Relaxed structures: TiAl3

One point defect at a time was put into TiAl3: Al vacancy (next to 9 Al and 3 Ti); Ti vacancy; Al-on-Ti antisite. The perfect cell has 36 atoms. Its lattice was held, and the atoms relaxed.

TiAl3 (R-3m), relaxed in r2SCAN:
{"group": "R-3m", "cell": {"a": 2.905, "c": 26.908}, "sites": [["Al", "3b", 0, 0, 0.5], ["Al", "6c", 0, 0, 0.2499], ["Ti", "3a", 0, 0, 0]]}

TiAl3 (R-3m), relaxed in PBEsol:
{"group": "R-3m", "cell": {"a": 2.903, "c": 26.875}, "sites": [["Al", "3b", 0, 0, 0.5], ["Al", "6c", 0, 0, 0.2504], ["Ti", "3a", 0, 0, 0]]}

A neutral Al vacancy (next to 9 Al and 3 Ti) in TiAl3 (R-3m), 36-atom cell, relaxed in r2SCAN:
35
Lattice="-8.7153 0 0 4.3577 -7.5477 0 1.4526 0.8386 8.9692" pbc="T T T"
Ti -5.79 -5.02 0.016
Ti -0.022 -5.021 0.012
Ti -2.907 -0.025 0.012
Al -2.92 -6.703 2.244
Al 0.023 -6.696 2.249
Al 2.897 -6.71 2.232
Al -4.357 -4.193 2.24
Al 1.448 -4.199 2.232
Al -5.813 -1.693 2.244
Al 0.013 -1.67 2.24
Al -1.447 -4.211 2.251
Al -2.918 -1.663 2.251
Al -1.452 -5.882 4.472
Al 1.51 -5.837 4.529
Al 4.308 -5.841 4.52
Al -2.924 -3.365 4.489
Al 0.023 -3.364 4.49
Al 2.906 -3.412 4.52
Al -7.255 -0.834 4.468
Al -4.367 -0.833 4.472
Al -1.45 -0.814 4.49
Al -2.893 -5.051 6.712
Al -0.012 -5.053 6.717
Al -4.368 -2.496 6.712
Al -1.45 -2.514 6.718
Al 1.461 -2.498 6.716
Al -5.809 0 6.722
Al -2.929 0.001 6.717
Al 0.02 -0.001 6.716
Ti 0.025 -6.695 8.966
Ti 5.784 -6.695 8.951
Ti -1.454 -4.188 8.962
Ti -2.901 -1.681 8.962
Ti -0.007 -1.681 8.968
Ti 2.904 -1.707 8.951

A neutral Al vacancy (next to 9 Al and 3 Ti) in TiAl3 (R-3m), 36-atom cell, relaxed in PBEsol:
35
Lattice="-8.7088 0 0 4.3544 -7.542 0 1.4515 0.838 8.9582" pbc="T T T"
Ti -5.792 -5.02 0.014
Ti -0.017 -5.02 0.014
Ti -2.904 -0.019 0.014
Al -2.917 -6.699 2.228
Al 0.022 -6.691 2.238
Al 2.895 -6.704 2.22
Al -4.356 -4.191 2.222
Al -1.446 -4.208 2.231
Al 1.448 -4.197 2.22
Al -5.808 -1.691 2.228
Al -2.916 -1.662 2.231
Al 0.012 -1.669 2.222
Al -1.451 -5.876 4.469
Al 1.51 -5.832 4.529
Al 4.305 -5.836 4.518
Al -2.919 -3.361 4.48
Al 0.02 -3.361 4.483
Al 2.904 -3.41 4.518
Al -7.251 -0.834 4.465
Al -4.362 -0.832 4.469
Al -1.449 -0.817 4.483
Al -2.902 -5.045 6.718
Al -0.001 -5.048 6.723
Al -4.369 -2.505 6.718
Al -1.449 -2.513 6.718
Al 1.465 -2.507 6.722
Al -5.804 0.001 6.733
Al -2.92 0.009 6.723
Al 0.013 0.008 6.722
Ti 5.778 -6.689 8.943
Ti -1.453 -4.185 8.946
Ti -2.9 -1.68 8.946
Ti 2.902 -1.707 8.943
Ti 0.026 -6.689 8.957
Ti -0.006 -1.679 8.952

A neutral Ti vacancy in TiAl3 (R-3m), 36-atom cell, relaxed in r2SCAN:
{"group": "C2/m", "cell": {"a": 15.095, "b": 8.715, "c": 9.125, "beta": 100.59}, "sites": [["Al", "2d", 0, 0.5, 0.5], ["Al", "4h", 0, 0.1655, 0.5], ["Al", "4i", 0.0841, 0.5, 0.2533], ["Al", "4i", 0.0846, 0, 0.7516], ["Al", "4i", 0.1653, 0, 0.4968], ["Al", "4i", 0.2497, 0, 0.2488], ["Al", "8j", 0.0831, 0.1678, 0.246], ["Al", "8j", 0.0833, 0.3334, 0.7505], ["Al", "8j", 0.1665, 0.3326, 0.5009], ["Al", "8j", 0.25, 0.3336, 0.2528], ["Ti", "4g", 0, 0.3415, 0], ["Ti", "4i", 0.1667, 0.5, 0.0012], ["Ti", "8j", 0.1702, 0.1705, 0.9991]]}

A neutral Ti vacancy in TiAl3 (R-3m), 36-atom cell, relaxed in PBEsol:
{"group": "C2/m", "cell": {"a": 15.084, "b": 8.709, "c": 9.114, "beta": 100.6}, "sites": [["Al", "2d", 0, 0.5, 0.5], ["Al", "4h", 0, 0.1653, 0.5], ["Al", "4i", 0.0841, 0.5, 0.2521], ["Al", "4i", 0.0842, 0, 0.7549], ["Al", "4i", 0.165, 0, 0.4967], ["Al", "4i", 0.2495, 0, 0.2476], ["Al", "8j", 0.0824, 0.1666, 0.2429], ["Al", "8j", 0.0834, 0.3332, 0.7521], ["Al", "8j", 0.1663, 0.3322, 0.5009], ["Al", "8j", 0.2498, 0.3338, 0.2517], ["Ti", "4g", 0, 0.3426, 0], ["Ti", "4i", 0.1667, 0.5, 0.0015], ["Ti", "8j", 0.1708, 0.1712, 0.9993]]}

A neutral Al-on-Ti antisite in TiAl3 (R-3m), 36-atom cell, relaxed in r2SCAN:
{"group": "C2/m", "cell": {"a": 15.095, "b": 8.715, "c": 9.125, "beta": 100.59}, "sites": [["Al", "2a", 0, 0, 0], ["Al", "2d", 0, 0.5, 0.5], ["Al", "4h", 0, 0.1661, 0.5], ["Al", "4i", 0.0838, 0.5, 0.2511], ["Al", "4i", 0.0851, 0, 0.7474], ["Al", "4i", 0.1662, 0, 0.4977], ["Al", "4i", 0.2497, 0, 0.2491], ["Al", "8j", 0.0834, 0.3329, 0.7504], ["Al", "8j", 0.0848, 0.1699, 0.2522], ["Al", "8j", 0.1668, 0.3333, 0.5019], ["Al", "8j", 0.25, 0.1665, 0.7497], ["Ti", "4g", 0, 0.3364, 0], ["Ti", "4i", 0.1665, 0.5, 0.9999], ["Ti", "8j", 0.168, 0.168, 0]]}

A neutral Al-on-Ti antisite in TiAl3 (R-3m), 36-atom cell, relaxed in PBEsol:
{"group": "C2/m", "cell": {"a": 15.084, "b": 8.709, "c": 9.114, "beta": 100.6}, "sites": [["Al", "2a", 0, 0, 0], ["Al", "2d", 0, 0.5, 0.5], ["Al", "4h", 0, 0.1661, 0.5], ["Al", "4i", 0.0837, 0.5, 0.2498], ["Al", "4i", 0.0856, 0, 0.7485], ["Al", "4i", 0.1662, 0, 0.4975], ["Al", "4i", 0.2493, 0, 0.2473], ["Al", "8j", 0.0835, 0.3328, 0.752], ["Al", "8j", 0.0849, 0.1705, 0.2511], ["Al", "8j", 0.1669, 0.3334, 0.5023], ["Al", "8j", 0.2498, 0.3337, 0.249], ["Ti", "4g", 0, 0.337, 0], ["Ti", "4i", 0.1665, 0.5, 0], ["Ti", "8j", 0.1681, 0.1682, 0]]}
